Relaxed structures: ZrTaW2C4

Films of ZrTaW2C4 were cut with (001), (010) or (100) faces. Each has the bulk's composition, and bare surfaces. Indices refer to the conventional cell of the ordered crystal (P21/m). The in-plane lattice was held at the bulk's, and all atoms relaxed.

The (001) surface of ZrTaW2C4 (P21/m), 9.0 Å film, relaxed in r2SCAN:
16
Lattice="6.2898 0 0 0 3.1358 0 0 0 20.0245" pbc="T T F"
Zr 5.76 0.784 6.646
C 1.175 2.352 6.648
C 4.091 2.352 6.607
W 2.64 0.784 6.93
C 2.627 0.784 8.928
C 5.75 0.784 8.876
Ta 0.95 2.352 8.944
W 4.276 2.352 8.866
Ta 5.78 0.784 11.08
C 0.98 2.352 11.149
C 4.103 2.352 11.097
W 2.454 0.784 11.159
W 4.09 2.352 13.095
C 2.639 0.784 13.417
C 5.555 0.784 13.377
Zr 0.97 2.352 13.378

The (001) surface of ZrTaW2C4 (P21/m), 9.0 Å film, relaxed in PBEsol:
16
Lattice="6.2634 0 0 0 3.1163 0 0 0 20.0245" pbc="T T F"
C 4.075 2.337 6.624
Zr 5.736 0.779 6.671
C 1.164 2.337 6.654
W 2.622 0.779 6.933
C 2.622 0.779 8.94
C 5.723 0.779 8.884
Ta 0.96 2.337 8.946
W 4.247 2.337 8.864
Ta 5.742 0.779 11.079
C 0.979 2.337 11.141
C 4.08 2.337 11.085
W 2.455 0.779 11.16
W 4.08 2.337 13.091
C 2.627 0.779 13.4
C 5.538 0.779 13.37
Zr 0.966 2.337 13.354

The (100) surface of ZrTaW2C4 (P21/m), 11.9 Å film, relaxed in r2SCAN:
32
Lattice="3.1358 0 0 0 9.5207 0 0 0 24.2208" pbc="T T F"
C 0.784 3.378 6.667
W 2.352 8.465 6.872
Zr 0.784 5.52 7.181
C 2.352 0.833 7.275
W 2.352 2.885 7.775
C 0.784 7.79 7.998
C 2.352 5.07 8.657
Ta 0.784 0.406 8.861
C 0.784 2.449 9.458
Ta 2.352 7.262 9.5
W 0.784 4.364 10.052
C 2.352 9.271 10.314
C 0.784 6.668 10.929
Zr 2.352 1.877 11.103
C 2.352 4.207 11.543
W 0.784 8.709 11.8
W 2.352 6.44 12.421
C 0.784 1.421 12.678
Zr 0.784 3.751 13.117
C 2.352 8.481 13.292
C 0.784 5.878 13.907
W 2.352 1.264 14.169
Ta 0.784 7.887 14.721
C 2.352 3.179 14.763
Ta 2.352 5.221 15.36
C 0.784 0.558 15.564
C 2.352 7.358 16.223
W 0.784 2.743 16.446
C 0.784 4.795 16.946
Zr 2.352 0.108 17.04
W 0.784 6.683 17.349
C 2.352 2.25 17.554

The (100) surface of ZrTaW2C4 (P21/m), 11.9 Å film, relaxed in PBEsol:
32
Lattice="3.1163 0 0 0 9.4459 0 0 0 24.2208" pbc="T T F"
C 0.779 3.38 6.702
W 2.337 8.433 6.875
Zr 0.779 5.513 7.215
C 2.337 0.864 7.293
W 2.337 2.924 7.846
C 0.779 7.754 8.013
C 2.337 5.066 8.683
Ta 0.779 0.42 8.888
C 0.779 2.472 9.475
Ta 2.337 7.207 9.497
W 0.779 4.411 10.101
C 2.337 9.225 10.315
C 0.779 6.634 10.948
Zr 2.337 1.907 11.083
C 2.337 4.201 11.578
W 0.779 8.685 11.772
W 2.337 6.344 12.448
C 0.779 1.383 12.643
Zr 0.779 3.677 13.137
C 2.337 8.396 13.273
C 0.779 5.804 13.905
W 2.337 1.172 14.12
C 2.337 3.112 14.746
Ta 0.779 7.823 14.724
Ta 2.337 5.163 15.332
C 0.779 0.518 15.538
C 2.337 7.275 16.208
W 0.779 2.66 16.374
C 0.779 4.72 16.927
Zr 2.337 0.07 17.006
W 0.779 6.597 17.346
C 2.337 2.203 17.518
